Relaxed structures: Ti3AlC

In Ti3AlC, every Ti atom was replaced by Zr, Nb or La. Each began in the structure of Ti3AlC, and the atoms and the lattice relaxed within its symmetry.

Ti3AlC (Pm-3m), relaxed in optB88-vdW (SIESTA):
{"group": "Pm-3m", "cell": {"a": 4.187}, "sites": [["Al", "1a", 0, 0, 0], ["C", "1b", 0.5, 0.5, 0.5], ["Ti", "3c", 0, 0.5, 0.5]]}

Zr3AlC (Pm-3m), unstable to distortion according to a learned potential, relaxed in PBEsol (VASP):
{"group": "Pm-3m", "cell": {"a": 4.484}, "sites": [["Al", "1a", 0, 0, 0], ["C", "1b", 0.5, 0.5, 0.5], ["Zr", "3c", 0, 0.5, 0.5]]}

Zr3AlC (Pm-3m), unstable to distortion according to a learned potential, relaxed in LDA (GPAW):
{"group": "Pm-3m", "cell": {"a": 4.443}, "sites": [["Al", "1a", 0, 0, 0], ["C", "1b", 0.5, 0.5, 0.5], ["Zr", "3c", 0, 0.5, 0.5]]}

Zr3AlC (Pm-3m), unstable to distortion according to a learned potential, relaxed in LAK (VASP):
{"group": "Pm-3m", "cell": {"a": 4.556}, "sites": [["Al", "1a", 0, 0, 0], ["C", "1b", 0.5, 0.5, 0.5], ["Zr", "3c", 0, 0.5, 0.5]]}

Zr3AlC (Pm-3m), unstable to distortion according to a learned potential, relaxed in optB88-vdW (SIESTA):
{"group": "Pm-3m", "cell": {"a": 4.533}, "sites": [["Al", "1a", 0, 0, 0], ["C", "1b", 0.5, 0.5, 0.5], ["Zr", "3c", 0, 0.5, 0.5]]}

Nb3AlC (Pm-3m), unstable to distortion according to a learned potential, relaxed in PBEsol (VASP):
{"group": "Pm-3m", "cell": {"a": 4.26}, "sites": [["Al", "1a", 0, 0, 0], ["C", "1b", 0.5, 0.5, 0.5], ["Nb", "3c", 0, 0.5, 0.5]]}

Nb3AlC (Pm-3m), unstable to distortion according to a learned potential, relaxed in LDA (GPAW):
{"group": "Pm-3m", "cell": {"a": 4.227}, "sites": [["Al", "1a", 0, 0, 0], ["C", "1b", 0.5, 0.5, 0.5], ["Nb", "3c", 0, 0.5, 0.5]]}

Nb3AlC (Pm-3m), unstable to distortion according to a learned potential, relaxed in OFR2 (VASP):
{"group": "Pm-3m", "cell": {"a": 4.272}, "sites": [["Al", "1a", 0, 0, 0], ["C", "1b", 0.5, 0.5, 0.5], ["Nb", "3c", 0, 0.5, 0.5]]}

Nb3AlC (Pm-3m), unstable to distortion according to a learned potential, relaxed in LAK (VASP):
{"group": "Pm-3m", "cell": {"a": 4.327}, "sites": [["Al", "1a", 0, 0, 0], ["C", "1b", 0.5, 0.5, 0.5], ["Nb", "3c", 0, 0.5, 0.5]]}

Nb3AlC (Pm-3m), unstable to distortion according to a learned potential, relaxed in optB88-vdW (SIESTA):
{"group": "Pm-3m", "cell": {"a": 4.311}, "sites": [["Al", "1a", 0, 0, 0], ["C", "1b", 0.5, 0.5, 0.5], ["Nb", "3c", 0, 0.5, 0.5]]}

La3AlC (Pm-3m), relaxed in OFR2 (VASP):
{"group": "Pm-3m", "cell": {"a": 5.164}, "sites": [["Al", "1a", 0, 0, 0], ["C", "1b", 0.5, 0.5, 0.5], ["La", "3c", 0, 0.5, 0.5]]}

La3AlC (Pm-3m), relaxed in LAK (VASP):
{"group": "Pm-3m", "cell": {"a": 5.28}, "sites": [["Al", "1a", 0, 0, 0], ["C", "1b", 0.5, 0.5, 0.5], ["La", "3c", 0, 0.5, 0.5]]}

La3AlC (Pm-3m), relaxed in optB88-vdW (SIESTA):
{"group": "Pm-3m", "cell": {"a": 5.225}, "sites": [["Al", "1a", 0, 0, 0], ["C", "1b", 0.5, 0.5, 0.5], ["La", "3c", 0, 0.5, 0.5]]}

Zr3AlC (Pm-3m), held on the lattice of Ti3AlC, relaxed in r2SCAN (VASP):
{"group": "Pm-3m", "cell": {"a": 4.17}, "sites": [["Al", "1a", 0, 0, 0], ["C", "1b", 0.5, 0.5, 0.5], ["Zr", "3c", 0, 0.5, 0.5]]}

Zr3AlC (Pm-3m), held on the lattice of Ti3AlC, relaxed in PBEsol (VASP):
{"group": "Pm-3m", "cell": {"a": 4.141}, "sites": [["Al", "1a", 0, 0, 0], ["C", "1b", 0.5, 0.5, 0.5], ["Zr", "3c", 0, 0.5, 0.5]]}

Zr3AlC (Pm-3m), held on the lattice of Ti3AlC, relaxed in LDA (GPAW):
{"group": "Pm-3m", "cell": {"a": 4.107}, "sites": [["Al", "1a", 0, 0, 0], ["C", "1b", 0.5, 0.5, 0.5], ["Zr", "3c", 0, 0.5, 0.5]]}

Zr3AlC (Pm-3m), held on the lattice of Ti3AlC, relaxed in OFR2 (VASP):
{"group": "Pm-3m", "cell": {"a": 4.154}, "sites": [["Al", "1a", 0, 0, 0], ["C", "1b", 0.5, 0.5, 0.5], ["Zr", "3c", 0, 0.5, 0.5]]}

Zr3AlC (Pm-3m), held on the lattice of Ti3AlC, relaxed in LAK (VASP):
{"group": "Pm-3m", "cell": {"a": 4.2}, "sites": [["Al", "1a", 0, 0, 0], ["C", "1b", 0.5, 0.5, 0.5], ["Zr", "3c", 0, 0.5, 0.5]]}

Zr3AlC (Pm-3m), held on the lattice of Ti3AlC, relaxed in optB88-vdW (SIESTA):
{"group": "Pm-3m", "cell": {"a": 4.187}, "sites": [["Al", "1a", 0, 0, 0], ["C", "1b", 0.5, 0.5, 0.5], ["Zr", "3c", 0, 0.5, 0.5]]}
